Relaxed structures: Co4PtNi8

Films of Co4PtNi8 were cut with (001), (100) or (110) faces. Each has the bulk's composition, and bare surfaces. Indices refer to the conventional cell of the ordered crystal (C2/m). The in-plane lattice was held at the bulk's, and all atoms relaxed.

The (001) surface of Co4PtNi8 (C2/m), 10.2 Å film, spin-polarized, relaxed in r2SCAN:
13
Lattice="4.3195 0.0114 0 -1.4269 3.1966 0 0 0 22.4764" pbc="T T F"
Co 0.742 0.331 6.608
Ni 2.894 1.292 7.243
Ni 0.747 2.25 7.966
Ni 2.872 3.199 8.793
Co 2.126 0.949 9.547
Ni 0.013 1.922 10.344
Pt 2.161 2.881 11.238
Ni 1.417 0.632 12.132
Co -0.697 1.606 12.929
Ni 1.45 2.564 13.683
Ni 0.683 0.305 14.511
Ni 2.855 1.274 15.233
Co 0.687 2.223 15.868

The (001) surface of Co4PtNi8 (C2/m), 10.2 Å film, spin-polarized, relaxed in PBEsol:
13
Lattice="4.2977 0 0 -1.4282 3.1994 0 0 0 22.4764" pbc="T T F"
Co 0.715 0.319 6.664
Ni 2.871 1.282 7.294
Ni 0.731 2.245 7.996
Ni 2.849 3.19 8.823
Co 2.108 0.941 9.579
Ni 0.002 1.919 10.368
Pt 2.143 2.875 11.238
Ni 1.414 0.631 12.109
Co -0.692 1.609 12.898
Ni 1.436 2.56 13.654
Ni 0.684 0.306 14.48
Ni 2.842 1.269 15.183
Co 0.701 2.231 15.813

The (110) surface of Co4PtNi8 (C2/m), 9.6 Å film, spin-polarized, relaxed in r2SCAN:
39
Lattice="10.3855 0.0515 0 -0.2873 4.31 0 0 0 22.3339" pbc="T T F"
Ni 6.392 0.383 6.677
Co 8.493 4.192 6.863
Ni 0.768 3.707 7.101
Ni 3.163 3.168 7.351
Co 5.513 2.493 7.516
Ni 7.883 2.021 7.678
Pt 0.016 1.485 7.77
Ni 2.546 0.934 8.212
Co 4.899 0.343 8.497
Ni 6.996 4.106 8.735
Ni 9.433 3.593 8.936
Co 1.638 3.013 9.153
Ni 4.005 2.438 9.48
Ni 6.431 1.913 9.723
Co 8.829 1.359 9.905
Ni 0.985 0.777 10.139
Ni 3.387 0.23 10.436
Co 5.506 4.027 10.677
Ni 7.916 3.497 10.906
Pt 0.014 2.88 11.167
Ni 2.498 2.315 11.428
Co 4.908 1.785 11.657
Ni 7.314 1.272 11.898
Ni 9.717 0.725 12.195
Co 1.872 0.143 12.429
Ni 3.983 3.899 12.611
Ni 6.409 3.373 12.854
Co 8.776 2.798 13.181
Ni 0.981 2.218 13.398
Ni 3.419 1.705 13.599
Co 5.802 1.158 13.837
Ni 8.155 0.567 14.122
Pt 0.013 4.275 14.564
Ni 2.531 3.79 14.656
Co 4.902 3.319 14.818
Ni 7.251 2.643 14.983
Ni 9.646 2.105 15.233
Co 1.922 1.62 15.471
Ni 4.31 1.118 15.656

The (110) surface of Co4PtNi8 (C2/m), 9.6 Å film, spin-polarized, relaxed in PBEsol:
39
Lattice="10.2506 0 0 -0.3048 4.2869 0 0 0 22.3339" pbc="T T F"
Ni 6.281 0.383 6.703
Co 8.334 4.118 6.885
Ni 0.718 3.669 7.086
Ni 3.096 3.141 7.346
Co 5.409 2.479 7.573
Ni 7.77 1.965 7.705
Pt 0.007 1.465 7.776
Ni 2.493 0.921 8.209
Co 4.814 0.332 8.515
Ni 6.875 4.027 8.742
Ni 9.306 3.516 8.936
Co 1.588 2.992 9.162
Ni 3.939 2.419 9.48
Ni 6.332 1.852 9.725
Co 8.706 1.298 9.917
Ni 0.955 0.779 10.135
Ni 3.33 0.224 10.448
Co 5.403 3.975 10.689
Ni 7.798 3.426 10.91
Pt 0 2.864 11.167
Ni 2.453 2.302 11.424
Co 4.847 1.753 11.645
Ni 7.226 1.216 11.886
Ni 9.6 0.662 12.199
Co 1.849 0.142 12.417
Ni 3.919 3.875 12.609
Ni 6.312 3.308 12.854
Co 8.662 2.735 13.172
Ni 0.944 2.211 13.397
Ni 3.375 1.7 13.592
Co 5.742 1.109 13.819
Ni 8.062 0.519 14.125
Ni 2.48 3.762 14.629
Pt -0.007 4.262 14.558
Co 4.842 3.248 14.761
Ni 7.155 2.586 14.988
Ni 9.533 2.058 15.248
Co 1.916 1.609 15.449
Ni 4.275 1.058 15.631
